Relaxed structures: Sc3Ga2Al3N8

One point defect at a time was put into Sc3Ga2Al3N8: Al vacancy (site 3 of 3); Ga vacancy (site 1 of 2). The perfect cell has 64 atoms. Its lattice was held, and the atoms relaxed.

Sc3Ga2Al3N8 (P3m1), relaxed in HSE06:
{"group": "P3m1", "cell": {"a": 3.268, "c": 20.91}, "sites": [["Al", "1b", "1/3", "2/3", 0.2517], ["Al", "1b", "1/3", "2/3", 0.9995], ["Al", "1c", "2/3", "1/3", 0.3667], ["Ga", "1b", "1/3", "2/3", 0.7586], ["Ga", "1c", "2/3", "1/3", 0.8806], ["N", "1b", "1/3", "2/3", 0.0893], ["N", "1b", "1/3", "2/3", 0.342], ["N", "1b", "1/3", "2/3", 0.5916], ["N", "1b", "1/3", "2/3", 0.8528], ["N", "1c", "2/3", "1/3", 0.2256], ["N", "1c", "2/3", "1/3", 0.4564], ["N", "1c", "2/3", "1/3", 0.7298], ["N", "1c", "2/3", "1/3", 0.9749], ["Sc", "1b", "1/3", "2/3", 0.4901], ["Sc", "1c", "2/3", "1/3", 0.1231], ["Sc", "1c", "2/3", "1/3", 0.6274]]}

Sc3Ga2Al3N8 (P3m1), relaxed in r2SCAN+D3(BJ)-ATM:
{"group": "P3m1", "cell": {"a": 3.258, "c": 20.914}, "sites": [["Al", "1b", "1/3", "2/3", 0.2516], ["Al", "1b", "1/3", "2/3", 0.9993], ["Al", "1c", "2/3", "1/3", 0.3665], ["Ga", "1b", "1/3", "2/3", 0.7588], ["Ga", "1c", "2/3", "1/3", 0.8806], ["N", "1b", "1/3", "2/3", 0.0889], ["N", "1b", "1/3", "2/3", 0.3419], ["N", "1b", "1/3", "2/3", 0.5916], ["N", "1b", "1/3", "2/3", 0.8528], ["N", "1c", "2/3", "1/3", 0.2257], ["N", "1c", "2/3", "1/3", 0.456], ["N", "1c", "2/3", "1/3", 0.7302], ["N", "1c", "2/3", "1/3", 0.9747], ["Sc", "1b", "1/3", "2/3", 0.4903], ["Sc", "1c", "2/3", "1/3", 0.1233], ["Sc", "1c", "2/3", "1/3", 0.6279]]}

A neutral Al vacancy (site 3 of 3) in Sc3Ga2Al3N8 (P3m1), 64-atom cell, spin-polarized, relaxed in HSE06:
{"group": "P3m1", "cell": {"a": 6.535, "c": 20.91}, "sites": [["Al", "1a", 0, 0, 0.2515], ["Al", "1b", "1/3", "2/3", 0.367], ["Al", "3d", 0.0077, 0.5038, 0.0018], ["Al", "3d", 0.3327, 0.1663, 0.3669], ["Al", "3d", 0.5004, 0.0009, 0.253], ["Ga", "1a", 0, 0, 0.7575], ["Ga", "1b", "1/3", "2/3", 0.8795], ["Ga", "3d", 0.0003, 0.5001, 0.7571], ["Ga", "3d", 0.332, 0.166, 0.8788], ["N", "1a", 0, 0, 0.098], ["N", "1a", 0, 0, 0.3424], ["N", "1a", 0, 0, 0.5914], ["N", "1a", 0, 0, 0.8522], ["N", "1b", "1/3", "2/3", 0.2277], ["N", "1b", "1/3", "2/3", 0.4568], ["N", "1b", "1/3", "2/3", 0.7286], ["N", "1b", "1/3", "2/3", 0.974], ["N", "3d", 0.001, 0.5005, 0.8511], ["N", "3d", 0.0035, 0.5018, 0.0901], ["N", "3d", 0.3329, 0.1664, 0.4566], ["N", "3d", 0.333, 0.1665, 0.7291], ["N", "3d", 0.3351, 0.1675, 0.2272], ["N", "3d", 0.3789, 0.1895, 0.9708], ["N", "3d", 0.5, 0, 0.3432], ["N", "3d", 0.5001, 0.0003, 0.5912], ["Sc", "1a", 0, 0, 0.4899], ["Sc", "1b", "1/3", "2/3", 0.1259], ["Sc", "1b", "1/3", "2/3", 0.6262], ["Sc", "3d", 0.3334, 0.1667, 0.6265], ["Sc", "3d", 0.3343, 0.1672, 0.1243], ["Sc", "3d", 0.5001, 0.0002, 0.4896]]}

A neutral Al vacancy (site 3 of 3) in Sc3Ga2Al3N8 (P3m1), 64-atom cell, spin-polarized, relaxed in PBEsol (doubtful):
{"group": "P3m1", "cell": {"a": 6.528, "c": 20.875}, "sites": [["Al", "1a", 0, 0, 0.2507], ["Al", "1b", "1/3", "2/3", 0.367], ["Al", "3d", 0.0071, 0.5035, 0.0018], ["Al", "3d", 0.3326, 0.1663, 0.3668], ["Al", "3d", 0.5006, 0.0011, 0.2528], ["Ga", "1a", 0, 0, 0.7576], ["Ga", "1b", "1/3", "2/3", 0.8791], ["Ga", "3d", 0.0007, 0.5004, 0.7563], ["Ga", "3d", 0.3355, 0.1678, 0.8798], ["N", "1a", 0, 0, 0.1], ["N", "1a", 0, 0, 0.3423], ["N", "1a", 0, 0, 0.5913], ["N", "1a", 0, 0, 0.853], ["N", "1b", "1/3", "2/3", 0.2282], ["N", "1b", "1/3", "2/3", 0.4572], ["N", "1b", "1/3", "2/3", 0.7275], ["N", "1b", "1/3", "2/3", 0.9737], ["N", "3d", 0.0016, 0.5008, 0.85], ["N", "3d", 0.0043, 0.5022, 0.0906], ["N", "3d", 0.3323, 0.1661, 0.7286], ["N", "3d", 0.3327, 0.1663, 0.4569], ["N", "3d", 0.3355, 0.1677, 0.2272], ["N", "3d", 0.3843, 0.1922, 0.971], ["N", "3d", 0.5, 0, 0.3435], ["N", "3d", 0.5003, 0.0007, 0.5909], ["Sc", "1a", 0, 0, 0.4903], ["Sc", "1b", "1/3", "2/3", 0.1265], ["Sc", "1b", "1/3", "2/3", 0.6256], ["Sc", "3d", 0.3333, 0.1666, 0.6263], ["Sc", "3d", 0.3349, 0.1675, 0.1245], ["Sc", "3d", 0.5002, 0.0003, 0.4898]]}

A neutral Al vacancy (site 3 of 3) in Sc3Ga2Al3N8 (P3m1), 64-atom cell, spin-polarized, relaxed in r2SCAN:
{"group": "P3m1", "cell": {"a": 6.533, "c": 20.967}, "sites": [["Al", "1a", 0, 0, 0.2512], ["Al", "1b", "1/3", "2/3", 0.3668], ["Al", "3d", 0.0069, 0.5035, 0.0012], ["Al", "3d", 0.3328, 0.1664, 0.3667], ["Al", "3d", 0.5004, 0.0008, 0.2527], ["Ga", "1a", 0, 0, 0.7582], ["Ga", "1b", "1/3", "2/3", 0.8797], ["Ga", "3d", 0, 0.5, 0.7576], ["Ga", "3d", 0.3324, 0.1662, 0.8796], ["N", "1a", 0, 0, 0.0978], ["N", "1a", 0, 0, 0.342], ["N", "1a", 0, 0, 0.5915], ["N", "1a", 0, 0, 0.8527], ["N", "1b", "1/3", "2/3", 0.2276], ["N", "1b", "1/3", "2/3", 0.4563], ["N", "1b", "1/3", "2/3", 0.7291], ["N", "1b", "1/3", "2/3", 0.9739], ["N", "3d", 0.0009, 0.5004, 0.8511], ["N", "3d", 0.0037, 0.5019, 0.0895], ["N", "3d", 0.3328, 0.1664, 0.7295], ["N", "3d", 0.3329, 0.1664, 0.4562], ["N", "3d", 0.335, 0.1675, 0.2269], ["N", "3d", 0.3795, 0.1898, 0.9709], ["N", "3d", 0.5, 0.0001, 0.3429], ["N", "3d", 0.5002, 0.0003, 0.5913], ["Sc", "1a", 0, 0, 0.4901], ["Sc", "1b", "1/3", "2/3", 0.1257], ["Sc", "1b", "1/3", "2/3", 0.6267], ["Sc", "3d", 0.3333, 0.1667, 0.6271], ["Sc", "3d", 0.3352, 0.1676, 0.124], ["Sc", "3d", 0.5001, 0.0002, 0.4898]]}

A neutral Al vacancy (site 3 of 3) in Sc3Ga2Al3N8 (P3m1), 64-atom cell, spin-polarized, relaxed in r2SCAN+D3(BJ)-ATM:
{"group": "P3m1", "cell": {"a": 6.517, "c": 20.914}, "sites": [["Al", "1a", 0, 0, 0.2513], ["Al", "1b", "1/3", "2/3", 0.3666], ["Al", "3d", 0.0072, 0.5036, 0.0013], ["Al", "3d", 0.3328, 0.1664, 0.3666], ["Al", "3d", 0.5005, 0.0009, 0.2526], ["Ga", "1a", 0, 0, 0.7582], ["Ga", "1b", "1/3", "2/3", 0.8798], ["Ga", "3d", 0.3322, 0.1661, 0.8798], ["Ga", "3d", 0.5, 0.0001, 0.7576], ["N", "1a", 0, 0, 0.0965], ["N", "1a", 0, 0, 0.342], ["N", "1a", 0, 0, 0.5915], ["N", "1a", 0, 0, 0.8527], ["N", "1b", "1/3", "2/3", 0.2277], ["N", "1b", "1/3", "2/3", 0.4562], ["N", "1b", "1/3", "2/3", 0.7293], ["N", "1b", "1/3", "2/3", 0.9739], ["N", "3d", 0.0008, 0.5004, 0.8513], ["N", "3d", 0.0038, 0.5019, 0.0896], ["N", "3d", 0.3328, 0.1664, 0.7296], ["N", "3d", 0.3329, 0.1665, 0.4562], ["N", "3d", 0.3347, 0.1674, 0.2268], ["N", "3d", 0.3784, 0.1892, 0.9711], ["N", "3d", 0.5001, 0.0002, 0.3428], ["N", "3d", 0.5001, 0.0002, 0.5913], ["Sc", "1a", 0, 0, 0.4901], ["Sc", "1b", "1/3", "2/3", 0.1259], ["Sc", "1b", "1/3", "2/3", 0.6268], ["Sc", "3d", 0.3333, 0.1667, 0.6272], ["Sc", "3d", 0.3346, 0.1673, 0.1239], ["Sc", "3d", 0.5001, 0.0001, 0.4898]]}

A neutral Ga vacancy (site 1 of 2) in Sc3Ga2Al3N8 (P3m1), 64-atom cell, spin-polarized, relaxed in HSE06:
{"group": "P3m1", "cell": {"a": 6.535, "c": 20.91}, "sites": [["Al", "1a", 0, 0, 0.2516], ["Al", "1a", 0, 0, 0], ["Al", "1b", "1/3", "2/3", 0.3661], ["Al", "3d", 0.0005, 0.5003, 0.0004], ["Al", "3d", 0.3329, 0.1664, 0.3665], ["Al", "3d", 0.5001, 0.0002, 0.2516], ["Ga", "1b", "1/3", "2/3", 0.882], ["Ga", "3d", 0.0039, 0.5019, 0.7594], ["Ga", "3d", 0.3409, 0.1704, 0.881], ["N", "1a", 0, 0, 0.0895], ["N", "1a", 0, 0, 0.3414], ["N", "1a", 0, 0, 0.5917], ["N", "1a", 0, 0, 0.8646], ["N", "1b", "1/3", "2/3", 0.2254], ["N", "1b", "1/3", "2/3", 0.4552], ["N", "1b", "1/3", "2/3", 0.7305], ["N", "1b", "1/3", "2/3", 0.9759], ["N", "3d", 0.0015, 0.5008, 0.8538], ["N", "3d", 0.002, 0.501, 0.5898], ["N", "3d", 0.3324, 0.1662, 0.4558], ["N", "3d", 0.3333, 0.1667, 0.2253], ["N", "3d", 0.3341, 0.167, 0.9755], ["N", "3d", 0.373, 0.1865, 0.7268], ["N", "3d", 0.5001, 0.0001, 0.0897], ["N", "3d", 0.5001, 0.0002, 0.3416], ["Sc", "1a", 0, 0, 0.4904], ["Sc", "1b", "1/3", "2/3", 0.1236], ["Sc", "1b", "1/3", "2/3", 0.6264], ["Sc", "3d", 0.0005, 0.5002, 0.4891], ["Sc", "3d", 0.3332, 0.1666, 0.1235], ["Sc", "3d", 0.3355, 0.1678, 0.6262]]}

A neutral Ga vacancy (site 1 of 2) in Sc3Ga2Al3N8 (P3m1), 64-atom cell, spin-polarized, relaxed in PBEsol:
{"group": "P3m1", "cell": {"a": 6.528, "c": 20.875}, "sites": [["Al", "1b", "1/3", "2/3", 0.2512], ["Al", "1b", "1/3", "2/3", 0.9988], ["Al", "1c", "2/3", "1/3", 0.3662], ["Al", "3d", 0.1668, 0.3336, 0.3665], ["Al", "3d", 0.3331, 0.1666, 0.2512], ["Al", "3d", 0.3339, 0.1669, 0], ["Ga", "1c", "2/3", "1/3", 0.8818], ["Ga", "3d", 0.1646, 0.3292, 0.8804], ["Ga", "3d", 0.3368, 0.1684, 0.7592], ["N", "1b", "1/3", "2/3", 0.0892], ["N", "1b", "1/3", "2/3", 0.3416], ["N", "1b", "1/3", "2/3", 0.5916], ["N", "1b", "1/3", "2/3", 0.865], ["N", "1c", "2/3", "1/3", 0.2252], ["N", "1c", "2/3", "1/3", 0.4559], ["N", "1c", "2/3", "1/3", 0.7303], ["N", "1c", "2/3", "1/3", 0.9759], ["N", "3d", 0.1474, 0.2948, 0.7265], ["N", "3d", 0.166, 0.332, 0.9758], ["N", "3d", 0.1667, 0.3334, 0.2251], ["N", "3d", 0.1671, 0.3341, 0.4563], ["N", "3d", 0.3331, 0.1666, 0.3417], ["N", "3d", 0.3332, 0.1666, 0.0898], ["N", "3d", 0.3348, 0.1674, 0.8538], ["N", "3d", 0.3351, 0.1675, 0.5902], ["Sc", "1b", "1/3", "2/3", 0.4907], ["Sc", "1c", "2/3", "1/3", 0.1236], ["Sc", "1c", "2/3", "1/3", 0.6267], ["Sc", "3d", 0.1659, 0.3317, 0.6264], ["Sc", "3d", 0.1669, 0.3338, 0.1234], ["Sc", "3d", 0.3337, 0.1669, 0.4897]]}

A neutral Ga vacancy (site 1 of 2) in Sc3Ga2Al3N8 (P3m1), 64-atom cell, spin-polarized, relaxed in r2SCAN:
{"group": "P3m1", "cell": {"a": 6.533, "c": 20.967}, "sites": [["Al", "1b", "1/3", "2/3", 0.2515], ["Al", "1b", "1/3", "2/3", 0.9995], ["Al", "1c", "2/3", "1/3", 0.3661], ["Al", "3d", 0.1668, 0.3337, 0.3664], ["Al", "3d", 0.3332, 0.1666, 0.2515], ["Al", "3d", 0.3338, 0.1669, 0], ["Ga", "1c", "2/3", "1/3", 0.882], ["Ga", "3d", 0.1635, 0.327, 0.8807], ["Ga", "3d", 0.3372, 0.1686, 0.7598], ["N", "1b", "1/3", "2/3", 0.0888], ["N", "1b", "1/3", "2/3", 0.3413], ["N", "1b", "1/3", "2/3", 0.5918], ["N", "1b", "1/3", "2/3", 0.8642], ["N", "1c", "2/3", "1/3", 0.2253], ["N", "1c", "2/3", "1/3", 0.4551], ["N", "1c", "2/3", "1/3", 0.7308], ["N", "1c", "2/3", "1/3", 0.9757], ["N", "3d", 0.1474, 0.2948, 0.7274], ["N", "3d", 0.1663, 0.3326, 0.9752], ["N", "3d", 0.1667, 0.3334, 0.2253], ["N", "3d", 0.1671, 0.3342, 0.4555], ["N", "3d", 0.3331, 0.1666, 0.0891], ["N", "3d", 0.3331, 0.1666, 0.3414], ["N", "3d", 0.335, 0.1675, 0.8538], ["N", "3d", 0.3351, 0.1675, 0.5902], ["Sc", "1b", "1/3", "2/3", 0.4906], ["Sc", "1c", "2/3", "1/3", 0.1235], ["Sc", "1c", "2/3", "1/3", 0.6271], ["Sc", "3d", 0.1658, 0.3316, 0.6269], ["Sc", "3d", 0.1668, 0.3335, 0.1235], ["Sc", "3d", 0.3337, 0.1669, 0.4895]]}

A neutral Ga vacancy (site 1 of 2) in Sc3Ga2Al3N8 (P3m1), 64-atom cell, spin-polarized, relaxed in r2SCAN+D3(BJ)-ATM:
{"group": "P3m1", "cell": {"a": 6.517, "c": 20.914}, "sites": [["Al", "1a", 0, 0, 0.2515], ["Al", "1a", 0, 0, 0.9995], ["Al", "1b", "1/3", "2/3", 0.3661], ["Al", "3d", 0.0005, 0.5002, 0.9999], ["Al", "3d", 0.333, 0.1665, 0.3663], ["Al", "3d", 0.5001, 0.0001, 0.2515], ["Ga", "1b", "1/3", "2/3", 0.8821], ["Ga", "3d", 0.0041, 0.502, 0.7598], ["Ga", "3d", 0.3394, 0.1697, 0.8806], ["N", "1a", 0, 0, 0.0888], ["N", "1a", 0, 0, 0.3413], ["N", "1a", 0, 0, 0.5917], ["N", "1a", 0, 0, 0.8638], ["N", "1b", "1/3", "2/3", 0.2253], ["N", "1b", "1/3", "2/3", 0.4551], ["N", "1b", "1/3", "2/3", 0.7308], ["N", "1b", "1/3", "2/3", 0.9757], ["N", "3d", 0.0016, 0.5008, 0.5902], ["N", "3d", 0.0017, 0.5009, 0.8539], ["N", "3d", 0.3325, 0.1663, 0.4555], ["N", "3d", 0.3333, 0.1667, 0.2253], ["N", "3d", 0.3339, 0.167, 0.9752], ["N", "3d", 0.3707, 0.1853, 0.7276], ["N", "3d", 0.5001, 0.0002, 0.3414], ["N", "3d", 0.5002, 0.0003, 0.0891], ["Sc", "1a", 0, 0, 0.4906], ["Sc", "1b", "1/3", "2/3", 0.1235], ["Sc", "1b", "1/3", "2/3", 0.6271], ["Sc", "3d", 0.0004, 0.5002, 0.4895], ["Sc", "3d", 0.3331, 0.1666, 0.1235], ["Sc", "3d", 0.3349, 0.1674, 0.627]]}
